CaMg6Sc (P-6m2)

This crystal was modelled from CaMg6Y (Amm2) by replacing Y by Sc.

Method
Our DFT code relaxed the cell in r2SCAN, with our DFT code's soft PAW datasets, plane waves to 500 eV, Gaussian smearing of 0.1 eV. A copy was also relaxed with PBEsol (our DFT code).

Computing times, on virtual CPUs of a shared AMD EPYC server
Method | k-points | One run
r2SCAN (our DFT code) | 8×7×7 | 67 s on 1 CPU
PBEsol (our DFT code) | 8×7×7 | 29 s on 1 CPU
r2SCAN+SOC (VASP) | 8×7×7 | not given
r2SCAN-L (VASP) | 8×7×7 | not given
HSE06 (our DFT code) | 7×6×6 | 67 s on 6 CPUs
One run is the wall time to compute the 8-atom cell from scratch, at fixed geometry with those k-points, plus any analysis of its bands, orbitals and charges, which differs between methods.

The resistivity is only the part that phonons cause in a perfect, ordered crystal, by the Boltzmann equation with harmonic phonons and no thermal expansion. In tests, half of 74 compounds measured 1.1 to 2 times r2SCAN's value, or 1.2 to 2.1 times PBEsol's, in part from their defects. A quarter measured more, carbides often several times as much, and a few about a third less than was computed. The mean over directions is the inverse of the mean conductivity, and is near a polycrystal's value.

Structure
The crystal is hexagonal (P-6m2). Its primitive cell in fractional coordinates:
a, b, c = 5.171, 6.632, 6.632 Å; α, β, γ = 60°, 90°, 90°
Mg 0 0.513 0.513
Mg 0.5 0.1867 0.1867
Mg 0 0.0116 0.513
Mg 0 0.513 0.0116
Mg 0.5 0.1867 0.6642
Mg 0.5 0.6642 0.1867
Ca 0 0.0125 0.0125
Sc 0.5 0.6792 0.6792

Properties
Method | Formation energy (eV/atom) | Volume per atom (Å³) | Resistivity from phonons at 300 K (mean over directions), in μΩ cm | Bulk modulus (GPa)
r2SCAN | −0.028 | 24.62 | 17.6 | n/a
PBEsol | −0.030 | 24.14 | 19.8 | 38

It has no band gap in r2SCAN. It has none in HSE06 either.

Stability
At 0 K, r2SCAN finds no imaginary vibration in a supercell of 64 atoms.